Tetragonal LaScBi2Al4O12 from first principles

This crystal was modelled from LaBiAl2O6 (I-42m; itself made from LaAlO3 by substitution) by rearranging the La and Bi atoms into a pattern of space group P42/mcm, then replacing 50% of the La by Sc in an ordered pattern.

Structure relaxed by PBEsol in the program VASP. Also run on that structure: the hybrid HSE06 (VASP).

Computing times, on virtual CPUs of a shared server
Method | k-points | One run
PBEsol (VASP) | 4×4×3 | 4.2 min on 1 CPU
LAK (VASP) | 4×4×3 | 7 min on 2 CPUs
HSE06 (VASP) | 2×2×2 | 11 min on 4 CPUs
One run is the wall time to compute the 20-atom cell from scratch, at fixed geometry with those k-points, plus any analysis of its bands, orbitals and charges, which differs between methods.

A machine-learned potential finds that this structure, once disturbed, distorts and gains at least 28 meV per atom. Spin-orbit coupling is left out of the properties listed below, though the crystal holds Bi.

The crystal is tetragonal (P-42m). Its primitive cell in fractional coordinates:
a, b, c = 5.255, 5.255, 7.542 Å; α, β, γ = 90°, 90°, 90°
O 0.7007 0.7007 0.2505
O 0.1905 0.1905 0.7665
O 0.8095 0.8095 0.7665
O 0.2993 0.2993 0.2505
O 0.8095 0.1905 0.2261
O 0.2993 0.7007 0.7422
O 0.1905 0.8095 0.2261
O 0.7007 0.2993 0.7422
O 0 0.5 0.9963
O 0.5 0 0.4963
O 0.5 0 0.9963
O 0 0.5 0.4963
Al 0 0.5 0.24
Al 0.5 0 0.7526
Al 0.5 0 0.24
Al 0 0.5 0.7526
Sc 0 0 0.9963
Bi 0.5 0.5 0.4963
Bi 0.5 0.5 0.9963
La 0 0 0.4963

Property | Method and value
Band gap (eV) | PBEsol gives 2.53, HSE06 gives 3.71
Formation energy (eV/atom) | PBEsol gives −2.739
Volume per atom (Å³) | PBEsol gives 10.41
Harmonic-mean electron mass (m_e) | PBEsol gives 0.430

In PBEsol the gap is direct in this ordered cell; the valence edge is mainly O p; the conduction edge is mainly Bi p.

At 0 K, the machine-learned potential SevenNet-0+D3(BJ) finds it unstable, with imaginary vibration at the zone centre (down to 199i cm⁻¹).